Relaxed structures: TaNbC2

In TaNbC2, every Nb atom was replaced by V, Mo or W. Each began in the structure of TaNbC2, and the atoms and the lattice relaxed within its symmetry.

TaNbC2 (P4/mmm), relaxed in PW91 (GPAW):
{"group": "P4/mmm", "cell": {"a": 3.167, "c": 4.474}, "sites": [["C", "1a", 0, 0, 0], ["C", "1d", 0.5, 0.5, 0.5], ["Nb", "1c", 0.5, 0.5, 0], ["Ta", "1b", 0, 0, 0.5]]}

TaVC2 (P4/mmm), relaxed in PW91 (GPAW):
{"group": "P4/mmm", "cell": {"a": 3.081, "c": 4.341}, "sites": [["C", "1a", 0, 0, 0], ["C", "1d", 0.5, 0.5, 0.5], ["Ta", "1b", 0, 0, 0.5], ["V", "1c", 0.5, 0.5, 0]]}

TaMoC2 (P4/mmm), unstable to distortion according to a learned potential, relaxed in PBEsol (VASP):
{"group": "P4/mmm", "cell": {"a": 3.098, "c": 4.41}, "sites": [["C", "1a", 0, 0, 0], ["C", "1d", 0.5, 0.5, 0.5], ["Mo", "1c", 0.5, 0.5, 0], ["Ta", "1b", 0, 0, 0.5]]}

TaMoC2 (P4/mmm), unstable to distortion according to a learned potential, relaxed in PW91 (GPAW):
{"group": "P4/mmm", "cell": {"a": 3.123, "c": 4.441}, "sites": [["C", "1a", 0, 0, 0], ["C", "1d", 0.5, 0.5, 0.5], ["Mo", "1c", 0.5, 0.5, 0], ["Ta", "1b", 0, 0, 0.5]]}

TaMoC2 (P4/mmm), unstable to distortion according to a learned potential, relaxed in AM05 (SIESTA):
{"group": "P4/mmm", "cell": {"a": 3.096, "c": 4.4}, "sites": [["C", "1a", 0, 0, 0], ["C", "1d", 0.5, 0.5, 0.5], ["Mo", "1c", 0.5, 0.5, 0], ["Ta", "1b", 0, 0, 0.5]]}

TaWC2 (P4/mmm), unstable to distortion according to a learned potential, relaxed in PBEsol (VASP):
{"group": "P4/mmm", "cell": {"a": 3.103, "c": 4.407}, "sites": [["C", "1a", 0, 0, 0], ["C", "1d", 0.5, 0.5, 0.5], ["Ta", "1b", 0, 0, 0.5], ["W", "1c", 0.5, 0.5, 0]]}

TaWC2 (P4/mmm), unstable to distortion according to a learned potential, relaxed in PW91 (GPAW):
{"group": "P4/mmm", "cell": {"a": 3.126, "c": 4.437}, "sites": [["C", "1a", 0, 0, 0], ["C", "1d", 0.5, 0.5, 0.5], ["Ta", "1b", 0, 0, 0.5], ["W", "1c", 0.5, 0.5, 0]]}

TaMoC2 (P4/mmm), held on the lattice of TaNbC2, relaxed in PBEsol (VASP):
{"group": "P4/mmm", "cell": {"a": 3.145, "c": 4.441}, "sites": [["C", "1a", 0, 0, 0], ["C", "1d", 0.5, 0.5, 0.5], ["Mo", "1c", 0.5, 0.5, 0], ["Ta", "1b", 0, 0, 0.5]]}

TaMoC2 (P4/mmm), held on the lattice of TaNbC2, relaxed in PW91 (GPAW):
{"group": "P4/mmm", "cell": {"a": 3.167, "c": 4.474}, "sites": [["C", "1a", 0, 0, 0], ["C", "1d", 0.5, 0.5, 0.5], ["Mo", "1c", 0.5, 0.5, 0], ["Ta", "1b", 0, 0, 0.5]]}
